Relaxed structures: ZnMn2S4

In ZnMn2S4, one Zn atom in 4 was replaced by Ga or In. All runs used one cell of 28 atoms, in which the atoms and the lattice relaxed.

ZnMn2S4 (I41/amd), spin-polarized, relaxed in PBEsol (Quantum ESPRESSO):
{"group": "I4_1/amd", "origin": 2, "cell": {"a": 6.811, "c": 9.636}, "sites": [["Mn", "8c", 0, 0, 0], ["S", "16h", 0, 0.0235, 0.7618], ["Zn", "4b", 0, 0.25, 0.375]]}

Ga substituting for Zn in ZnMn2S4 (I41/amd), 1 in 4, spin-polarized, relaxed in PBEsol (Quantum ESPRESSO):
{"group": "P-4m2", "cell": {"a": 6.81, "c": 9.635}, "sites": [["Ga", "1d", 0, 0, 0.5], ["Mn", "4j", 0, 0.2484, 0.8759], ["Mn", "4k", 0.2543, 0.5, 0.623], ["S", "4j", 0, 0.2269, 0.1127], ["S", "4j", 0, 0.2759, 0.6366], ["S", "4k", 0.2263, 0.5, 0.8619], ["S", "4k", 0.2736, 0.5, 0.3862], ["Zn", "1b", 0.5, 0.5, 0], ["Zn", "2g", 0, 0.5, 0.2488]]}

In substituting for Zn in ZnMn2S4 (I41/amd), 1 in 4, spin-polarized, relaxed in PBEsol (Quantum ESPRESSO):
{"group": "P-4m2", "cell": {"a": 6.862, "c": 9.694}, "sites": [["In", "1d", 0, 0, 0.5], ["Mn", "4j", 0, 0.2499, 0.8799], ["Mn", "4k", 0.2605, 0.5, 0.6252], ["S", "4j", 0, 0.2249, 0.1149], ["S", "4j", 0, 0.29, 0.645], ["S", "4k", 0.2272, 0.5, 0.8647], ["S", "4k", 0.2712, 0.5, 0.3878], ["Zn", "1b", 0.5, 0.5, 0], ["Zn", "2g", 0, 0.5, 0.2497]]}
